Relaxed structures: TaMoS3Se

In TaMoS3Se, one S atom in 12 (site 1 of 3) was replaced by P or I. All runs used one cell of 24 atoms, in which the atoms and the lattice relaxed.

TaMoS3Se (P3m1), relaxed in r2SCAN+D3(BJ) (VASP):
{"group": "P3m1", "cell": {"a": 3.281, "c": 12.405}, "sites": [["Mo", "1a", 0, 0, 0.7428], ["S", "1a", 0, 0, 0.1262], ["S", "1a", 0, 0, 0.3785], ["S", "1c", "2/3", "1/3", 0.622], ["Se", "1c", "2/3", "1/3", 0.878], ["Ta", "1c", "2/3", "1/3", 0.2525]]}

P substituting for S (site 1 of 3) in TaMoS3Se (P3m1), 1 in 12, relaxed in r2SCAN+D3(BJ) (VASP):
{"group": "P3m1", "cell": {"a": 6.574, "c": 12.379}, "sites": [["Mo", "1a", 0, 0, 0.2571], ["Mo", "3d", 0, 0.5, 0.2579], ["P", "1a", 0, 0, 0.6167], ["S", "1a", 0, 0, 0.8774], ["S", "1b", "1/3", "2/3", 0.3787], ["S", "3d", 0.3322, 0.1661, 0.3786], ["S", "3d", 0.5001, 0.0002, 0.6221], ["S", "3d", 0.5002, 0.0005, 0.873], ["Se", "1b", "1/3", "2/3", 0.1225], ["Se", "3d", 0.3339, 0.167, 0.1223], ["Ta", "1b", "1/3", "2/3", 0.7481], ["Ta", "3d", 0.324, 0.162, 0.7459]]}

P substituting for S (site 1 of 3) in TaMoS3Se (P3m1), 1 in 12, relaxed in PBE+D3(BJ) (GPAW):
{"group": "P3m1", "cell": {"a": 6.525, "c": 12.073}, "sites": [["Mo", "1a", 0, 0, 0.2569], ["Mo", "3d", 0, 0.5, 0.2584], ["P", "1a", 0, 0, 0.6129], ["S", "1a", 0, 0, 0.8804], ["S", "1b", "1/3", "2/3", 0.3828], ["S", "3d", 0.0001, 0.5001, 0.8785], ["S", "3d", 0.0006, 0.5003, 0.6168], ["S", "3d", 0.3311, 0.1656, 0.3828], ["Se", "1b", "1/3", "2/3", 0.1181], ["Se", "3d", 0.3342, 0.1671, 0.1177], ["Ta", "1b", "1/3", "2/3", 0.7481], ["Ta", "3d", 0.329, 0.1645, 0.7461]]}

I substituting for S (site 1 of 3) in TaMoS3Se (P3m1), 1 in 12, relaxed in r2SCAN+D3(BJ) (VASP):
{"group": "P3m1", "cell": {"a": 6.597, "c": 12.718}, "sites": [["I", "1a", 0, 0, 0.6002], ["Mo", "1a", 0, 0, 0.2524], ["Mo", "3d", 0.0005, 0.5002, 0.2517], ["S", "1a", 0, 0, 0.8668], ["S", "1b", "1/3", "2/3", 0.3703], ["S", "3d", 0.0027, 0.5013, 0.8808], ["S", "3d", 0.0031, 0.5016, 0.6323], ["S", "3d", 0.3352, 0.1676, 0.3695], ["Se", "1b", "1/3", "2/3", 0.1203], ["Se", "3d", 0.3326, 0.1663, 0.1205], ["Ta", "1b", "1/3", "2/3", 0.7571], ["Ta", "3d", 0.354, 0.177, 0.7562]]}

I substituting for S (site 1 of 3) in TaMoS3Se (P3m1), 1 in 12, relaxed in PBE+D3(BJ) (GPAW):
{"group": "P3m1", "cell": {"a": 6.554, "c": 12.441}, "sites": [["I", "1a", 0, 0, 0.5966], ["Mo", "1a", 0, 0, 0.2526], ["Mo", "3d", 0.0006, 0.5003, 0.2518], ["S", "1a", 0, 0, 0.8721], ["S", "1b", "1/3", "2/3", 0.3738], ["S", "3d", 0.0025, 0.5012, 0.6282], ["S", "3d", 0.0026, 0.5013, 0.8849], ["S", "3d", 0.3356, 0.1678, 0.3728], ["Se", "1b", "1/3", "2/3", 0.1162], ["Se", "3d", 0.3324, 0.1662, 0.1164], ["Ta", "1b", "1/3", "2/3", 0.7568], ["Ta", "3d", 0.3518, 0.1759, 0.7566]]}
